Tetragonal Lu2NiGa8 from first principles

The starting structure is that of Lu2FeGa8 (P4/mmm), with Fe replaced by Ni.

VASP relaxed the atoms and the lattice in PBE, with PBE PAW potentials (Ni_pv, Ga_d, Lu_3), a 520 eV cutoff, Gaussian smearing of 0.1 eV and 6×6×3 k-points along the computed cell's own vectors. The spins are collinear and spin–orbit coupling is left out, so no moment has an orbital part. An atom's moment is the part within a sphere round it, so the atoms' moments needn't add up to the cell's.

Computing times, on virtual CPUs of a shared server
Method | k-points | Work | Runs | Total CPU time
PBE (VASP) | 6×6×3 | 1 cell of 11 atoms, relaxed | 7 | 6.2 h
A total includes any relaxation, mostly from another method's geometry, and further runs for band edges, spin states, other properties or references, whose cells and meshes can differ.

The PBE formation energy is against the pure elements, each relaxed by the same method, and has no fitted corrections. In a test on known compounds, such values lay typically 0.05 eV per atom from measured enthalpies, and over 0.18 in one case of ten. It doesn't show whether the crystal is stable against other compounds.

The crystal is tetragonal, P4/mmm (No. 123), with a = 4.231 Å, c = 10.935 Å. These and the sites are of the conventional cell, and the computed one has 11 atoms.

Element | Site | Position | Spin moment in PBE (μB)
Ni | 1a | 0, 0, 0 | 0.00
Ga | 4i | 0, 1/2, 0.1210 | 0.00
Ga | 2e | 0, 1/2, 1/2 | 0.00
Ga | 2h | 1/2, 1/2, 0.3048 | 0.00
Lu | 2g | 0, 0, 0.3072 | 0.00

Property | Method and value
Net spin moment of the 11-atom cell | PBE gives 0.00 μB
Formation energy | PBE gives −0.455 eV/atom
Volume | PBE gives 17.79 Å³ per atom

In PBE the state given has no atom with a moment of 0.1 μB or more, and no gap or one of under 0.1 eV. Its spins started with sizes of 1.5 μB on Ni. The crystal was first relaxed from a start with parallel spins, and two other patterns of signs were then tried at that geometry. Both ended with much the same moments as the first. An order that wasn't tried may lie lower. The relaxation kept the symmetry of the atoms and their starting spins. Any distortions of under 0.02 Å were then averaged out.